Relaxed structures: Li3VF6

One point defect at a time was put into Li3VF6: Li vacancy (site 5 of 5); V-on-Li antisite (site 5 of 5); F vacancy (site 1 of 9). The perfect cell has 60 atoms. Its lattice was held, and the atoms relaxed.

Li3VF6 (C2/c), spin-polarized, relaxed in r2SCAN (our DFT code):
{"group": "C2/c", "cell": {"a": 14.231, "b": 8.611, "c": 10.052, "beta": 96.7}, "sites": [["F", "8f", 0.073, 0.0045, 0.171], ["F", "8f", 0.0736, 0.1728, 0.4314], ["F", "8f", 0.0784, 0.1624, 0.9399], ["F", "8f", 0.0814, 0.4847, 0.9401], ["F", "8f", 0.0905, 0.3403, 0.1933], ["F", "8f", 0.0969, 0.3383, 0.6925], ["F", "8f", 0.2338, 0.3357, 0.8853], ["F", "8f", 0.2422, 0.3456, 0.3912], ["F", "8f", 0.2491, 0.0225, 0.8471], ["Li", "4e", 0, 0.1869, 0.25], ["Li", "8f", 0.0227, 0.3499, 0.5277], ["Li", "8f", 0.1415, 0.1494, 0.7758], ["Li", "8f", 0.1686, 0.309, 0.047], ["Li", "8f", 0.2017, 0.1443, 0.4298], ["V", "4a", 0, 0, 0], ["V", "8f", 0.1625, 0.4984, 0.2927]]}

Li3VF6 (C2/c), spin-polarized, relaxed in PBEsol (our DFT code):
{"group": "C2/c", "cell": {"a": 14.324, "b": 8.618, "c": 10.101, "beta": 96.15}, "sites": [["F", "8f", 0.0716, 0.0042, 0.1691], ["F", "8f", 0.0729, 0.1729, 0.4321], ["F", "8f", 0.0781, 0.1614, 0.94], ["F", "8f", 0.0812, 0.4839, 0.9405], ["F", "8f", 0.0925, 0.3413, 0.1971], ["F", "8f", 0.0987, 0.3391, 0.6953], ["F", "8f", 0.2338, 0.3369, 0.8872], ["F", "8f", 0.2415, 0.3467, 0.3933], ["F", "8f", 0.248, 0.0222, 0.8434], ["Li", "4e", 0, 0.1883, 0.25], ["Li", "8f", 0.0247, 0.3505, 0.5321], ["Li", "8f", 0.1405, 0.1477, 0.7752], ["Li", "8f", 0.1684, 0.3094, 0.0487], ["Li", "8f", 0.2011, 0.1438, 0.4294], ["V", "4a", 0, 0, 0], ["V", "8f", 0.1635, 0.4986, 0.2951]]}

Li3VF6 (C2/c), spin-polarized, relaxed in r2SCAN+rVV10 (our DFT code):
{"group": "C2/c", "cell": {"a": 14.122, "b": 8.581, "c": 9.974, "beta": 96.96}, "sites": [["F", "8f", 0.074, 0.1728, 0.4307], ["F", "8f", 0.0742, 0.0049, 0.1722], ["F", "8f", 0.0784, 0.1632, 0.9394], ["F", "8f", 0.0816, 0.4855, 0.9396], ["F", "8f", 0.0887, 0.3396, 0.1904], ["F", "8f", 0.0955, 0.3382, 0.6907], ["F", "8f", 0.2344, 0.3354, 0.8836], ["F", "8f", 0.2433, 0.3446, 0.3891], ["F", "8f", 0.25, 0.0232, 0.8499], ["Li", "4e", 0, 0.1855, 0.25], ["Li", "8f", 0.021, 0.3489, 0.5244], ["Li", "8f", 0.1429, 0.1511, 0.7751], ["Li", "8f", 0.1687, 0.309, 0.0455], ["Li", "8f", 0.2022, 0.1443, 0.4298], ["V", "4a", 0, 0, 0], ["V", "8f", 0.1618, 0.4979, 0.2908]]}

Li3VF6 (C2/c), spin-polarized, relaxed in vdW-DF2 (SIESTA):
{"group": "C2/c", "cell": {"a": 14.61, "b": 8.873, "c": 10.306, "beta": 95.92}, "sites": [["F", "8f", 0.0728, 0.0054, 0.1688], ["F", "8f", 0.0737, 0.1719, 0.4312], ["F", "8f", 0.0772, 0.1632, 0.9384], ["F", "8f", 0.0797, 0.4865, 0.9372], ["F", "8f", 0.091, 0.3405, 0.193], ["F", "8f", 0.0991, 0.3386, 0.6927], ["F", "8f", 0.2331, 0.3368, 0.8877], ["F", "8f", 0.2422, 0.3455, 0.3916], ["F", "8f", 0.2476, 0.0224, 0.8432], ["Li", "4e", 0, 0.1906, 0.25], ["Li", "8f", 0.0239, 0.3488, 0.5308], ["Li", "8f", 0.1408, 0.1485, 0.7725], ["Li", "8f", 0.1683, 0.3011, 0.0493], ["Li", "8f", 0.2022, 0.1438, 0.4293], ["V", "4a", 0, 0, 0], ["V", "8f", 0.1624, 0.4981, 0.2939]]}

A neutral Li vacancy (site 5 of 5) in Li3VF6 (C2/c), 60-atom cell, spin-polarized, relaxed in r2SCAN (our DFT code):
59
Lattice="7.1155 -4.3056 0.0106 7.1155 4.3056 0.0106 -1.1878 0 9.9815" pbc="T T T"
V 7.126 4.297 0.023
Li 7.226 1.328 0.26
Li 9.573 -1.731 0.468
F 5.996 -2.855 0.707
Li 11.274 1.22 0.72
F 6.034 2.928 0.702
F 5.927 -0.015 0.782
F 3.529 -1.378 1.121
F 3.591 1.355 1.308
F 10.509 -0.219 1.543
F 0.891 0.062 1.687
F 8.194 -1.392 1.925
F 8.262 1.37 1.895
V 4.573 -0.006 2.077
Li 4.86 2.985 2.212
Li 6.826 -2.677 2.496
Li 8.849 2.998 2.704
V 9.066 -0.017 2.908
F 5.453 -1.363 3.11
F 5.407 1.412 3.105
F 12.812 0.047 3.304
F 3.185 -0.181 3.459
F 9.962 1.425 3.841
F 10.072 -1.298 3.938
F 7.652 -2.811 4.309
Li 2.378 1.256 4.31
F 7.729 0.14 4.376
F 7.735 2.949 4.396
Li 4.164 -1.683 4.527
Li 6.225 1.306 4.729
V 6.529 -4.289 4.988
Li 6.788 -1.28 5.248
Li 8.871 1.677 5.465
F 5.325 -2.903 5.583
Li 10.678 -1.226 5.728
F 5.245 -0.107 5.658
F 5.404 2.85 5.676
F 3.079 -1.388 6.132
F 2.937 1.372 6.097
F 9.896 0.21 6.553
F 0.224 0.012 6.676
F 7.61 -1.341 6.897
F 7.591 1.403 6.912
V 3.952 0.029 7.112
Li 4.238 -3.01 7.262
Li 6.221 2.704 7.498
Li 8.27 -2.957 7.743
V 8.452 0.029 7.923
F 4.959 1.292 7.978
F 4.757 -1.417 8.111
F 12.214 -0.03 8.328
F 2.489 0.06 8.312
F 9.296 -1.391 8.784
F 9.472 1.319 8.919
Li 1.763 -1.258 9.337
F 7.1 -0.069 9.342
F 7.052 2.841 9.295
F 7.115 -2.904 9.394
Li 5.698 -1.327 9.695

A neutral Li vacancy (site 5 of 5) in Li3VF6 (C2/c), 60-atom cell, spin-polarized, relaxed in PBEsol (our DFT code):
59
Lattice="7.1616 -4.3088 0.0459 7.1616 4.3088 0.0459 -1.146 0 10.0354" pbc="T T T"
V 0.015 -0.003 0.014
Li 7.296 1.333 0.322
Li 9.63 -1.74 0.539
F 6.048 -2.857 0.743
F 6.092 2.936 0.742
F 5.979 -0.014 0.825
Li 11.357 1.218 0.787
F 3.574 -1.369 1.125
F 3.639 1.358 1.331
F 10.594 -0.217 1.645
F 0.903 0.068 1.683
F 8.283 -1.386 2.01
F 8.353 1.361 1.968
V 4.61 -0.01 2.1
Li 4.906 2.981 2.256
Li 6.885 -2.677 2.545
Li 8.921 3.01 2.751
V 9.146 -0.017 2.992
F 5.482 -1.371 3.132
F 5.436 1.403 3.139
F 12.931 0.032 3.406
F 3.212 -0.191 3.469
F 10.036 1.414 3.929
F 10.135 -1.288 4.032
Li 2.41 1.244 4.345
F 7.717 -2.822 4.372
F 7.796 0.138 4.432
F 7.802 2.952 4.464
Li 4.218 -1.689 4.559
Li 6.271 1.304 4.756
V 6.597 -4.295 5.048
Li 6.873 -1.283 5.34
F 5.392 -2.914 5.634
Li 8.954 1.682 5.557
F 5.318 -0.113 5.708
F 5.474 2.859 5.736
Li 10.779 -1.222 5.821
F 2.997 1.363 6.123
F 3.144 -1.397 6.162
F 0.239 0.026 6.695
F 10 0.208 6.678
F 7.712 -1.328 6.991
F 7.695 1.405 7.017
V 4.004 0.028 7.145
Li 4.303 -3.015 7.331
Li 6.294 2.702 7.576
Li 8.356 -2.955 7.819
V 8.546 0.034 8.031
F 5.012 1.282 8.018
F 4.802 -1.41 8.16
F 2.526 0.063 8.33
F 12.351 -0.02 8.46
F 9.375 -1.385 8.904
F 9.556 1.31 9.042
Li 1.817 -1.245 9.399
F 7.174 -0.062 9.423
F 7.139 2.851 9.386
F 7.2 -2.9 9.49
Li 5.759 -1.324 9.739

A neutral Li vacancy (site 5 of 5) in Li3VF6 (C2/c), 60-atom cell, spin-polarized, relaxed in r2SCAN+rVV10 (our DFT code):
59
Lattice="7.0609 -4.2906 -0.0055 7.0609 4.2906 -0.0055 -1.2012 0 9.9013" pbc="T T T"
V 7.069 4.279 0.005
Li 7.141 1.323 0.202
Li 9.505 -1.715 0.42
F 5.944 -2.842 0.688
Li 11.182 1.216 0.685
F 5.968 2.914 0.675
F 5.868 -0.019 0.751
F 3.48 -1.386 1.128
F 3.544 1.348 1.296
F 10.414 -0.225 1.475
F 0.885 0.061 1.683
F 8.169 1.365 1.843
F 8.105 -1.396 1.865
V 4.535 -0.006 2.062
Li 4.805 2.971 2.184
Li 6.767 -2.677 2.463
Li 8.783 2.974 2.662
V 8.983 -0.02 2.845
F 5.428 -1.356 3.096
F 5.376 1.411 3.076
F 12.689 0.055 3.237
F 3.161 -0.183 3.451
F 9.886 1.425 3.767
F 10.003 -1.302 3.862
F 7.589 -2.798 4.254
F 7.667 0.138 4.322
Li 2.356 1.254 4.272
F 7.668 2.932 4.332
Li 4.119 -1.67 4.495
Li 6.183 1.308 4.707
V 6.467 -4.275 4.933
Li 6.708 -1.277 5.159
Li 8.792 1.667 5.386
F 5.269 -2.887 5.535
F 5.186 -0.097 5.606
F 5.344 2.836 5.622
Li 10.579 -1.222 5.655
F 3.031 -1.38 6.096
F 2.884 1.378 6.065
F 9.797 0.217 6.443
F 0.222 0.003 6.634
F 7.519 -1.341 6.811
F 7.495 1.398 6.816
V 3.912 0.036 7.07
Li 4.178 -2.987 7.194
Li 6.157 2.703 7.421
Li 8.201 -2.942 7.659
V 8.37 0.028 7.821
F 4.922 1.295 7.945
F 4.725 -1.41 8.051
F 12.091 -0.034 8.214
F 2.466 0.071 8.282
F 9.235 -1.387 8.669
F 9.402 1.326 8.8
F 6.978 2.824 9.201
F 7.048 -2.897 9.292
Li 1.73 -1.26 9.26
F 7.044 -0.077 9.257
Li 5.655 -1.33 9.64

A neutral V-on-Li antisite (site 5 of 5) in Li3VF6 (C2/c), 60-atom cell, spin-polarized, relaxed in r2SCAN (our DFT code):
60
Lattice="7.1155 -4.3056 0.0106 7.1155 4.3056 0.0106 -1.1878 0 9.9815" pbc="T T T"
V 7.135 -4.274 0.025
Li 7.608 1.267 0.308
Li 9.362 -1.576 0.499
F 5.906 0.196 0.578
F 6.004 -2.773 0.689
Li 11.297 1.247 0.705
F 5.854 2.962 0.659
F 3.537 -1.346 1.079
F 3.582 1.441 1.188
F 10.482 -0.188 1.515
F 0.839 0.064 1.743
F 8.13 -1.354 1.924
F 8.257 1.425 1.969
V 4.556 -0.054 2.153
Li 6.827 -2.696 2.516
Li 11.823 -1.26 2.456
Li 8.789 3.041 2.784
V 9.076 -0.014 2.941
F 5.493 -1.429 3.131
F 5.367 1.421 3.112
F 12.79 0.058 3.319
F 3.117 -0.231 3.512
F 10.145 -1.36 3.864
F 10.012 1.386 3.866
F 7.666 -2.829 4.319
Li 2.367 1.229 4.298
F 7.765 0.124 4.417
F 7.697 2.897 4.397
Li 4.188 -1.727 4.533
Li 6.261 1.305 4.722
V -0.589 -0.002 4.99
Li 6.805 -1.302 5.245
Li 8.865 1.639 5.45
F 5.358 -2.915 5.627
F 5.304 -0.136 5.553
Li 10.677 -1.246 5.671
F 5.385 2.827 5.679
F 3.044 -1.475 6.111
F 2.912 1.35 6.072
F 9.917 0.179 6.501
F 0.251 -0.067 6.705
F 7.651 -1.403 6.895
F 7.562 1.415 6.893
V 3.974 -0.021 6.982
Li 4.22 -3.033 7.249
Li 6.258 2.745 7.471
Li 8.134 -3.008 7.68
V 8.476 0.039 7.875
F 4.893 1.421 8.015
F 4.783 -1.408 8.063
F 12.191 -0.061 8.303
F 2.555 0.209 8.48
F 9.412 -1.4 8.854
F 9.518 1.344 8.896
Li 1.757 -1.28 9.297
F 7.048 2.802 9.329
F 7.149 -2.885 9.37
F 7.166 -0.155 9.395
V 3.62 1.601 9.568
Li 5.667 -1.336 9.657

A neutral V-on-Li antisite (site 5 of 5) in Li3VF6 (C2/c), 60-atom cell, spin-polarized, relaxed in PBEsol (our DFT code):
60
Lattice="7.1616 -4.3088 0.0459 7.1616 4.3088 0.0459 -1.146 0 10.0354" pbc="T T T"
V 7.172 -4.286 0.05
Li 7.688 1.261 0.364
Li 9.412 -1.571 0.568
F 5.937 0.215 0.576
F 5.86 2.949 0.638
F 6.054 -2.784 0.711
Li 11.378 1.241 0.778
F 3.58 -1.336 1.078
F 3.612 1.434 1.17
F 10.559 -0.192 1.605
F 0.822 0.035 1.734
F 8.199 -1.354 2.002
F 8.328 1.414 2.034
V 4.582 -0.044 2.149
Li 11.906 -1.242 2.548
Li 6.878 -2.703 2.565
Li 8.841 3.038 2.842
V 9.146 -0.016 3.024
F 5.512 -1.406 3.125
F 5.385 1.418 3.118
F 12.895 0.06 3.417
F 3.151 -0.218 3.493
F 10.213 -1.36 3.956
F 10.079 1.388 3.953
Li 2.39 1.222 4.343
F 7.726 -2.829 4.382
F 7.824 0.129 4.489
F 7.765 2.895 4.471
Li 4.24 -1.728 4.563
Li 6.31 1.311 4.736
V -0.569 -0.001 5.019
Li 6.896 -1.303 5.353
Li 8.947 1.645 5.549
F 5.369 -0.123 5.631
F 5.431 -2.903 5.682
F 5.462 2.82 5.744
Li 10.786 -1.24 5.761
F 2.976 1.342 6.118
F 3.114 -1.455 6.156
F 10.031 0.185 6.624
F 0.283 -0.071 6.735
F 7.775 -1.407 7.004
V 4.036 -0.009 7.04
F 7.677 1.393 7.03
Li 4.299 -3.024 7.311
Li 6.348 2.754 7.541
Li 8.205 -3.026 7.764
V 8.603 0.024 7.995
F 4.838 -1.388 8.124
F 4.92 1.439 8.099
F 12.336 -0.037 8.412
F 2.618 0.225 8.545
F 9.559 -1.416 8.97
F 9.619 1.337 9.025
Li 1.803 -1.284 9.359
F 7.128 2.803 9.419
F 7.244 -2.899 9.475
F 7.275 -0.177 9.491
V 3.683 1.59 9.635
Li 5.753 -1.356 9.708

A neutral V-on-Li antisite (site 5 of 5) in Li3VF6 (C2/c), 60-atom cell, spin-polarized, relaxed in r2SCAN+rVV10 (our DFT code):
60
Lattice="7.0609 -4.2906 -0.0055 7.0609 4.2906 -0.0055 -1.2012 0 9.9013" pbc="T T T"
V 7.087 -4.256 0.009
Li 7.538 1.264 0.262
Li 9.297 -1.568 0.457
F 5.865 0.189 0.572
F 5.956 -2.759 0.675
Li 11.207 1.245 0.672
F 5.816 2.957 0.666
F 3.491 -1.349 1.082
F 3.546 1.443 1.193
F 10.39 -0.189 1.45
F 0.856 0.077 1.736
F 8.045 -1.349 1.866
F 8.174 1.421 1.922
V 4.528 -0.056 2.143
Li 11.721 -1.272 2.401
Li 6.77 -2.694 2.477
Li 8.741 3.023 2.735
V 8.996 -0.015 2.879
F 5.473 -1.429 3.122
F 5.341 1.418 3.092
F 12.669 0.066 3.248
F 3.101 -0.237 3.51
F 10.068 -1.363 3.791
F 9.941 1.383 3.792
F 7.602 -2.819 4.262
Li 2.344 1.224 4.255
F 7.637 2.889 4.335
F 7.703 0.122 4.361
Li 4.142 -1.704 4.5
Li 6.215 1.3 4.705
V 6.464 4.287 4.943
Li 6.722 -1.303 5.146
Li 8.788 1.623 5.371
F 5.242 -0.137 5.495
F 5.295 -2.908 5.577
Li 10.574 -1.246 5.603
F 5.324 2.814 5.622
F 2.856 1.355 6.037
F 2.99 -1.476 6.069
F 9.812 0.183 6.393
F 0.245 -0.074 6.66
F 7.554 -1.398 6.802
F 7.46 1.412 6.789
V 3.929 -0.021 6.931
Li 4.15 -3.015 7.185
Li 6.183 2.741 7.4
Li 8.074 -2.987 7.588
V 8.379 0.043 7.77
F 4.736 -1.408 8.004
F 4.859 1.415 7.958
F 12.055 -0.074 8.205
F 2.517 0.204 8.42
F 9.322 -1.392 8.741
F 9.438 1.344 8.777
Li 1.726 -1.277 9.213
F 6.975 2.788 9.229
F 7.083 -2.876 9.264
F 7.089 -0.151 9.294
V 3.572 1.601 9.495
Li 5.608 -1.326 9.597

A neutral F vacancy (site 1 of 9) in Li3VF6 (C2/c), 60-atom cell, spin-polarized, relaxed in r2SCAN (our DFT code):
59
Lattice="7.1155 -4.3056 0.0106 7.1155 4.3056 0.0106 -1.1878 0 9.9815" pbc="T T T"
V 0.12 -0.013 0.145
Li 7.379 1.287 0.254
Li 9.465 -1.654 0.474
F 5.88 0.113 0.589
F 5.921 2.891 0.583
F 6.014 -2.846 0.718
Li 11.303 1.243 0.723
F 3.54 -1.337 1.086
F 3.651 1.406 1.152
F 10.5 -0.188 1.525
F 8.153 -1.364 1.919
F 0.896 0.105 1.902
F 8.25 1.417 1.911
V 4.564 -0.019 2.071
Li 4.843 3.015 2.212
Li 6.832 -2.693 2.541
Li 8.815 3.006 2.827
V 9.066 -0.005 2.904
F 5.475 -1.374 3.077
F 5.382 1.396 3.062
F 12.771 0.034 3.328
F 3.167 -0.196 3.494
F 9.967 1.433 3.837
F 10.066 -1.336 3.894
Li 2.318 1.232 4.267
F 7.609 -2.815 4.38
F 7.748 0.143 4.389
Li 4.162 -1.619 4.501
F 7.699 2.928 4.476
Li 6.228 1.294 4.694
V 13.581 -0.001 5.041
Li 6.822 -1.279 5.289
Li 8.852 1.634 5.426
F 5.27 -2.895 5.598
F 5.301 -0.109 5.619
Li 10.66 -1.292 5.663
F 5.368 2.78 5.69
F 3.039 -1.44 6.121
F 2.898 1.331 6.066
F 9.995 0.14 6.561
F 0.019 -0.035 6.83
F 7.686 -1.41 6.926
F 7.653 1.345 6.888
Li 4.024 -2.767 7.038
V 3.974 0.045 7.065
Li 6.349 2.494 7.428
Li 8.184 -3.03 7.763
V 8.535 -0.02 7.932
F 4.768 -1.412 8.079
F 4.894 1.465 8.087
F 2.54 0.188 8.436
F 9.442 -1.426 8.875
F 9.579 1.329 8.887
F 7.061 2.837 9.249
Li 1.8 -1.262 9.269
F 7.131 -2.856 9.385
F 7.177 -0.108 9.382
Li 3.606 1.625 9.54
Li 5.675 -1.317 9.711

A neutral F vacancy (site 1 of 9) in Li3VF6 (C2/c), 60-atom cell, spin-polarized, relaxed in PBEsol (our DFT code):
59
Lattice="7.1616 -4.3088 0.0459 7.1616 4.3088 0.0459 -1.146 0 10.0354" pbc="T T T"
V 0.166 -0.029 0.24
Li 7.485 1.238 0.32
Li 9.539 -1.613 0.544
F 5.941 2.995 0.549
F 5.93 0.147 0.607
F 6.105 -2.852 0.787
Li 11.414 1.235 0.794
F 3.593 -1.334 1.078
F 3.676 1.414 1.145
F 10.574 -0.177 1.612
F 0.921 0.084 1.924
F 8.236 -1.38 1.99
F 8.32 1.419 1.981
V 4.589 -0.003 2.078
Li 4.818 3.043 2.319
Li 6.862 -2.627 2.63
Li 8.929 2.958 2.932
V 9.134 -0.007 2.987
F 5.498 -1.351 3.101
F 5.412 1.416 3.069
F 12.897 0.043 3.409
F 3.188 -0.189 3.496
F 10.027 1.448 3.924
F 10.166 -1.326 3.973
Li 2.353 1.235 4.305
F 7.678 -2.812 4.446
Li 4.211 -1.63 4.518
F 7.804 0.137 4.455
F 7.76 2.919 4.543
Li 6.281 1.304 4.69
V 13.695 0.001 5.137
Li 6.896 -1.28 5.404
Li 8.926 1.65 5.521
F 5.345 -2.882 5.649
Li 10.772 -1.278 5.749
F 5.373 -0.089 5.693
F 5.437 2.784 5.738
F 2.955 1.322 6.105
F 3.103 -1.431 6.155
F 10.109 0.138 6.681
F 0.041 -0.05 6.854
F 7.785 -1.41 7.026
F 7.776 1.349 7.018
Li 4.079 -2.76 7.084
V 4.028 0.047 7.102
Li 6.415 2.486 7.486
Li 8.279 -3.059 7.802
V 8.648 -0.033 8.04
F 4.807 -1.396 8.132
F 4.947 1.453 8.124
F 2.586 0.174 8.457
F 9.526 -1.451 8.979
F 9.685 1.303 9.015
Li 1.855 -1.278 9.323
F 7.169 -2.95 9.445
F 7.134 2.831 9.382
F 7.274 -0.162 9.479
Li 3.674 1.611 9.584
Li 5.717 -1.311 9.767

A neutral F vacancy (site 1 of 9) in Li3VF6 (C2/c), 60-atom cell, spin-polarized, relaxed in r2SCAN+rVV10 (our DFT code):
59
Lattice="7.0609 -4.2906 -0.0055 7.0609 4.2906 -0.0055 -1.2012 0 9.9013" pbc="T T T"
V 0.113 -0.01 0.133
Li 7.304 1.292 0.215
Li 9.395 -1.653 0.439
F 5.828 0.108 0.575
F 5.872 2.874 0.576
F 5.959 -2.832 0.7
Li 11.208 1.239 0.69
F 3.49 -1.343 1.089
F 3.606 1.4 1.145
F 10.41 -0.194 1.461
F 8.066 -1.361 1.856
F 0.894 0.114 1.89
F 8.169 1.417 1.863
V 4.527 -0.023 2.061
Li 4.787 2.997 2.188
Li 6.773 -2.687 2.502
V 8.987 -0.009 2.843
Li 8.752 2.99 2.773
F 5.346 1.395 3.041
F 5.445 -1.375 3.065
F 12.649 0.042 3.26
F 3.14 -0.203 3.483
F 9.998 -1.346 3.816
F 9.897 1.422 3.774
Li 2.295 1.225 4.227
F 7.546 -2.803 4.318
F 7.685 0.134 4.334
F 7.63 2.912 4.407
Li 4.122 -1.624 4.468
Li 6.188 1.294 4.665
V 13.467 0 4.966
Li 6.74 -1.279 5.206
Li 8.778 1.63 5.35
F 5.22 -2.88 5.557
Li 10.559 -1.289 5.584
F 5.241 -0.104 5.562
F 5.309 2.772 5.638
F 2.841 1.334 6.027
F 2.988 -1.436 6.078
F 9.901 0.143 6.463
F 7.595 -1.408 6.835
F 0.026 -0.041 6.778
F 7.559 1.345 6.786
Li 3.972 -2.761 6.999
V 3.931 0.047 7.011
Li 6.283 2.499 7.353
Li 8.12 -3.012 7.67
V 8.445 -0.017 7.831
F 4.731 -1.405 8.018
F 4.852 1.469 8.031
F 2.509 0.191 8.386
F 9.36 -1.423 8.767
F 9.504 1.334 8.773
Li 1.769 -1.258 9.193
F 6.992 2.827 9.153
F 7.058 -2.842 9.276
F 7.103 -0.099 9.284
Li 3.551 1.62 9.463
Li 5.625 -1.312 9.644
